Relaxed structures: MoS2

In a sheet of MoS2, a fraction x of the Mo atoms was replaced by Ta. Every composition used one cell of 12 atoms with 4 of these sites, and the atoms and the in-plane lattice relaxed.

A sheet of TaMo3S8, relaxed in PBEsol:
12
Lattice="6.3956 0 0 -3.1978 5.5387 0 0 0 16.1449" pbc="T T F"
S -0.022 1.859 6.525
S 3.219 1.859 6.525
S -1.599 4.591 6.525
S 1.599 4.616 6.542
Ta 1.599 0.923 8.072
Mo 4.797 0.927 8.072
Mo -0.003 3.691 8.072
Mo 3.201 3.691 8.072
S -0.022 1.859 9.62
S 3.219 1.859 9.62
S -1.599 4.591 9.62
S 1.599 4.616 9.603

A sheet of Ta3MoS8, relaxed in PBEsol:
12
Lattice="6.5368 0 0 -3.2684 5.661 0 0 0 16.1644" pbc="T T F"
S 0 1.887 6.516
S 3.268 1.909 6.538
S -1.653 4.707 6.538
S 1.653 4.707 6.538
Ta 1.627 0.948 8.082
Ta 4.91 0.948 8.082
Ta 0 3.766 8.082
Mo 3.268 3.774 8.082
S 0 1.887 9.649
S 3.268 1.909 9.626
S -1.653 4.707 9.626
S 1.653 4.707 9.626
